Relaxed structures: CrMnP2S6

Sheets with different numbers of (001) layers were taken from layered CrMnP2S6, stacked as in the bulk. Indices refer to the conventional cell of the ordered crystal (C2). Each sheet stands free in vacuum, and its atoms and in-plane lattice relaxed.

A sheet of CrMnP2S6 (C2), 1 layer, spin-polarized, relaxed in rev-vdW-DF2 (VASP):
10
Lattice="5.8927 0 0 -2.9463 5.1032 0 0 0 16.0883" pbc="T T F"
S 3.875 0.071 6.5
S 1.07 1.712 6.5
S 3.894 3.321 6.5
P 0 0 6.946
Cr 2.946 1.701 8.044
Mn 0 3.402 8.044
P 0 0 9.142
S 2.018 0.071 9.589
S 4.823 1.712 9.589
S 1.999 3.321 9.589

A sheet of CrMnP2S6 (C2), 2 layers, spin-polarized, relaxed in rev-vdW-DF2 (VASP):
20
Lattice="5.8946 0 0 -2.9473 5.1045 0 0 0 22.3514" pbc="T T F"
S 3.87 0.071 6.489
S 1.055 1.705 6.486
S 3.876 3.326 6.487
P 2.934 5.104 6.953
Cr 2.933 1.702 8.034
Mn -0.013 3.401 8.031
P 5.876 0.001 9.151
S 2.013 0.069 9.573
S 4.807 1.725 9.571
S 1.977 3.315 9.576
S 5.824 0.069 12.778
S 3.029 1.725 12.781
S -0.035 3.315 12.775
P 1.96 0.001 13.2
Cr 4.903 1.702 14.317
Mn 1.955 3.401 14.32
P -0.992 5.104 15.399
S 3.967 0.071 15.863
S 0.887 1.705 15.866
S 3.96 3.326 15.865
